Computed properties of Sc2ZrSiO7 (Cmc21)

Sc2ZrSiO7 was built from Sc2TiGeO7 (Cmc21; itself made from La2Ti2O7 by substitution) by replacing Ti by Zr, then replacing Ge by Si.

Quantum ESPRESSO relaxed the cell in PBE, with GBRV 1.5 ultrasoft PBE pseudopotentials, cutoffs of 45 Ry for the orbitals and 360 Ry for the density, and Gaussian smearing of 0.02 eV. That geometry also served for LDA (VASP). A copy was also relaxed with the machine-learned potential SevenNet-0+D3(BJ).

Computing times, on virtual CPUs of a shared server
Method | k-points | One run
PBE (Quantum ESPRESSO) | 6×4×6 | 3 min on 16 CPUs
LDA (VASP) | 6×4×6 | not given
SevenNet-0+D3(BJ) | n/a | under 1 s on 1 CPU
One run is the wall time to compute the 22-atom cell from scratch, at fixed geometry with those k-points, plus any analysis of its bands, orbitals and charges, which differs between methods.

A machine-learned potential finds that this structure, once disturbed, distorts and gains at least 120 meV per atom.

data_Sc2ZrSiO7
_symmetry_space_group_name_H-M 'Cmc21'
_symmetry_Int_Tables_number 36
_cell_length_a 3.508
_cell_length_b 27.591
_cell_length_c 5.235
_cell_angle_alpha 90
_cell_angle_beta 90
_cell_angle_gamma 90
loop_
_atom_site_label
_atom_site_fract_x
_atom_site_fract_y
_atom_site_fract_z
O1 0 0.208 0.9167
O2 0 0.1142 0.081
O3 0 0.6676 0.2776
O4 0 0.4587 0.1865
O5 0 0.0295 0.2345
O6 0 0.1077 0.5747
O7 0 0.2202 0.3995
Sc1 0 0.2798 0.1148
Sc2 0 0.588 0.3813
Zr1 0 0.0474 0.8533
Si1 0 0.1711 0.1756

Property | PBE | SevenNet-0+D3(BJ) | LDA
Band gap (eV) | 2.31 | n/a | 2.20
Formation energy (eV/atom) | −3.053 | −3.139 | n/a
Volume per atom (Å³) | 11.52 | 11.19 | n/a
Harmonic-mean electron mass (m_e) | n/a | n/a | 3.415

In PBE the gap is nearly direct; the valence edge is mainly O p; the conduction edge is mainly Sc d.

At 0 K, SevenNet-0+D3(BJ) finds it unstable, with imaginary vibration at the zone centre (down to 58i cm⁻¹).